Relaxed structures: Sr5CaAg4Zn2

Hydrostatic pressure was applied to Sr5CaAg4Zn2. The atoms and the lattice relaxed at each pressure.

Sr5CaAg4Zn2 (C2/m), relaxed in r2SCAN+D4 (our DFT code):
{"group": "C2/m", "cell": {"a": 10.836, "b": 7.644, "c": 8.662, "beta": 108.43}, "sites": [["Ag", "8j", 0.0807, 0.2616, 0.3223], ["Ca", "2b", 0, 0.5, 0], ["Sr", "2a", 0, 0, 0], ["Sr", "4i", 0.1651, 0, 0.6675], ["Sr", "4i", 0.1689, 0.5, 0.6691], ["Zn", "4e", 0.25, 0.25, 0]]}

Sr5CaAg4Zn2 (C2/m), relaxed in mBEEF (VASP):
{"group": "C2/m", "cell": {"a": 11.013, "b": 7.755, "c": 8.759, "beta": 108.39}, "sites": [["Ag", "8j", 0.0802, 0.2598, 0.3211], ["Ca", "2b", 0, 0.5, 0], ["Sr", "2a", 0, 0, 0], ["Sr", "4i", 0.1655, 0, 0.6659], ["Sr", "4i", 0.1679, 0.5, 0.6675], ["Zn", "4e", 0.25, 0.25, 0]]}

Sr5CaAg4Zn2 (C2/m), relaxed in HSE06 (our DFT code):
{"group": "C2/m", "cell": {"a": 11.024, "b": 7.848, "c": 8.826, "beta": 108.6}, "sites": [["Ag", "8j", 0.0805, 0.2588, 0.3223], ["Ca", "2b", 0, 0.5, 0], ["Sr", "2a", 0, 0, 0], ["Sr", "4i", 0.1663, 0, 0.6672], ["Sr", "4i", 0.1678, 0.5, 0.6687], ["Zn", "4e", 0.25, 0.25, 0]]}

Sr5CaAg4Zn2 (C2/m), at 2 GPa, relaxed in r2SCAN (our DFT code):
{"group": "C2/m", "cell": {"a": 10.696, "b": 7.518, "c": 8.534, "beta": 108.37}, "sites": [["Ag", "8j", 0.0807, 0.2623, 0.3227], ["Ca", "2b", 0, 0.5, 0], ["Sr", "2a", 0, 0, 0], ["Sr", "4i", 0.1644, 0, 0.6673], ["Sr", "4i", 0.1697, 0.5, 0.6693], ["Zn", "4e", 0.25, 0.25, 0]]}

Sr5CaAg4Zn2 (C2/m), at 2 GPa, relaxed in PBEsol (our DFT code):
{"group": "C2/m", "cell": {"a": 10.555, "b": 7.422, "c": 8.409, "beta": 108.4}, "sites": [["Ag", "8j", 0.0805, 0.2641, 0.3226], ["Ca", "2b", 0, 0.5, 0], ["Sr", "2a", 0, 0, 0], ["Sr", "4i", 0.1633, 0, 0.6663], ["Sr", "4i", 0.1706, 0.5, 0.6686], ["Zn", "4e", 0.25, 0.25, 0]]}

Sr5CaAg4Zn2 (C2/m), at 2 GPa, relaxed in HSE06 (our DFT code):
{"group": "C2/m", "cell": {"a": 10.8, "b": 7.659, "c": 8.635, "beta": 108.55}, "sites": [["Ag", "8j", 0.0807, 0.2595, 0.3229], ["Ca", "2b", 0, 0.5, 0], ["Sr", "2a", 0, 0, 0], ["Sr", "4i", 0.1654, 0, 0.6671], ["Sr", "4i", 0.1686, 0.5, 0.6688], ["Zn", "4e", 0.25, 0.25, 0]]}

Sr5CaAg4Zn2 (C2/m), at 4 GPa, relaxed in r2SCAN (our DFT code):
{"group": "C2/m", "cell": {"a": 10.548, "b": 7.388, "c": 8.406, "beta": 108.3}, "sites": [["Ag", "8j", 0.0808, 0.2632, 0.3232], ["Ca", "2b", 0, 0.5, 0], ["Sr", "2a", 0, 0, 0], ["Sr", "4i", 0.1636, 0, 0.6673], ["Sr", "4i", 0.1706, 0.5, 0.6697], ["Zn", "4e", 0.25, 0.25, 0]]}

Sr5CaAg4Zn2 (C2/m), at 4 GPa, relaxed in PBEsol (our DFT code):
{"group": "C2/m", "cell": {"a": 10.414, "b": 7.297, "c": 8.289, "beta": 108.33}, "sites": [["Ag", "8j", 0.0805, 0.265, 0.3233], ["Ca", "2b", 0, 0.5, 0], ["Sr", "2a", 0, 0, 0], ["Sr", "4i", 0.1626, 0, 0.6663], ["Sr", "4i", 0.1717, 0.5, 0.6692], ["Zn", "4e", 0.25, 0.25, 0]]}

Sr5CaAg4Zn2 (C2/m), at 4 GPa, relaxed in HSE06 (our DFT code):
{"group": "C2/m", "cell": {"a": 10.632, "b": 7.503, "c": 8.49, "beta": 108.46}, "sites": [["Ag", "8j", 0.0808, 0.2607, 0.3234], ["Ca", "2b", 0, 0.5, 0], ["Sr", "2a", 0, 0, 0], ["Sr", "4i", 0.1645, 0, 0.6671], ["Sr", "4i", 0.1696, 0.5, 0.6691], ["Zn", "4e", 0.25, 0.25, 0]]}

Sr5CaAg4Zn2 (C2/m), at 8 GPa, relaxed in r2SCAN (our DFT code):
{"group": "C2/m", "cell": {"a": 10.312, "b": 7.195, "c": 8.206, "beta": 108.21}, "sites": [["Ag", "8j", 0.0805, 0.2648, 0.324], ["Ca", "2b", 0, 0.5, 0], ["Sr", "2a", 0, 0, 0], ["Sr", "4i", 0.1626, 0, 0.667], ["Sr", "4i", 0.1725, 0.5, 0.6705], ["Zn", "4e", 0.25, 0.25, 0]]}

Sr5CaAg4Zn2 (C2/m), at 8 GPa, relaxed in PBEsol (our DFT code):
{"group": "C2/m", "cell": {"a": 10.187, "b": 7.111, "c": 8.096, "beta": 108.16}, "sites": [["Ag", "8j", 0.0799, 0.2666, 0.3244], ["Ca", "2b", 0, 0.5, 0], ["Sr", "2a", 0, 0, 0], ["Sr", "4i", 0.1618, 0, 0.6661], ["Sr", "4i", 0.174, 0.5, 0.6704], ["Zn", "4e", 0.25, 0.25, 0]]}

Sr5CaAg4Zn2 (C2/m), at 8 GPa, relaxed in r2SCAN+D4 (our DFT code):
{"group": "C2/m", "cell": {"a": 10.285, "b": 7.169, "c": 8.184, "beta": 108.18}, "sites": [["Ag", "8j", 0.0806, 0.2649, 0.3241], ["Ca", "2b", 0, 0.5, 0], ["Sr", "2a", 0, 0, 0], ["Sr", "4i", 0.1624, 0, 0.667], ["Sr", "4i", 0.1727, 0.5, 0.6707], ["Zn", "4e", 0.25, 0.25, 0]]}

Sr5CaAg4Zn2 (C2/m), at 8 GPa, relaxed in mBEEF (VASP):
{"group": "C2/m", "cell": {"a": 10.413, "b": 7.244, "c": 8.239, "beta": 108.41}, "sites": [["Ag", "8j", 0.0805, 0.2627, 0.3232], ["Ca", "2b", 0, 0.5, 0], ["Sr", "2a", 0, 0, 0], ["Sr", "4i", 0.1629, 0, 0.6657], ["Sr", "4i", 0.1711, 0.5, 0.6686], ["Zn", "4e", 0.25, 0.25, 0]]}

Sr5CaAg4Zn2 (C2/m), at 8 GPa, relaxed in HSE06 (our DFT code):
{"group": "C2/m", "cell": {"a": 10.38, "b": 7.269, "c": 8.27, "beta": 108.29}, "sites": [["Ag", "8j", 0.0808, 0.2627, 0.3244], ["Ca", "2b", 0, 0.5, 0], ["Sr", "2a", 0, 0, 0], ["Sr", "4i", 0.1632, 0, 0.6671], ["Sr", "4i", 0.1714, 0.5, 0.6701], ["Zn", "4e", 0.25, 0.25, 0]]}
